Crystal record: Rh2Ag3AuZn6 (I4mm)

Rh2Ag3AuZn6 was built from RhAu2Zn3 (P4/mmm) by replacing 75% of the Au by Ag in an ordered pattern.

The geometry is from r2SCAN (500 eV cutoff) under symmetry constraints. Values from the hybrid HSE03 and PBEsol follow a separate relaxation.

Computing times, on virtual CPUs of a shared AMD EPYC server
Method | k-points | One run
r2SCAN | 7×7×7 | 2.1 min on 1 CPU
PBEsol | 7×7×7 | 95 s on 1 CPU
r2SCAN+SOC | 7×7×7 | 2.7 min on 2 CPUs
HSE03 | 7×7×7 | 55 s on 16 CPUs
One run is the wall time to compute the 12-atom cell from scratch, at fixed geometry with those k-points, plus any analysis of its bands, orbitals and charges, which differs between methods.

HSE03 tends to make a metal's bands too wide and its moments too large, so a GGA is often nearer to measurement. HSE03 is the screened hybrid HSE with about the range that was first printed for it, which is shorter than HSE06's. The density of states is a broadened average over interpolated bands, and can be 20% or more from the value at the Fermi level itself.

The crystal is tetragonal (I4mm). Its primitive cell in fractional coordinates:
a, b, c = 4.228, 4.228, 10.376 Å; α, β, γ = 101.76°, 101.76°, 90°
Zn 0.2505 0.7505 0.501
Zn 0.7505 0.2505 0.501
Zn 0.073 0.573 0.146
Zn 0.573 0.073 0.146
Zn 0.4266 0.9266 0.8532
Zn 0.9266 0.4266 0.8532
Rh 0.0003 0.0003 0.0006
Rh 0.5 0.5 0.9999
Ag 0.1621 0.1621 0.3242
Ag 0.6602 0.6602 0.3205
Ag 0.3397 0.3397 0.6794
Au 0.8375 0.8375 0.6749

Property | r2SCAN | HSE03 | PBEsol
Formation energy (eV/atom) | −0.239 | n/a | −0.231
Volume per atom (Å³) | 14.80 | 15.19 | 14.50
Bulk modulus (GPa) | 127 | n/a | 137
Density of states within 0.4 eV of E_F (states/eV per atom) | 0.25 | 0.22 | 0.26
Shear modulus (GPa) | 44 | n/a | 46
Debye temperature from elasticity (K) | 281 | n/a | 284

It has no band gap in r2SCAN. It has none in HSE03 either.

At 0 K, PBEsol finds no imaginary vibration at the zone centre. Its r2SCAN energy of mixing from RhAu2Zn3 and RhAg2Zn3 in the P4/mmm structure is −8 meV/atom.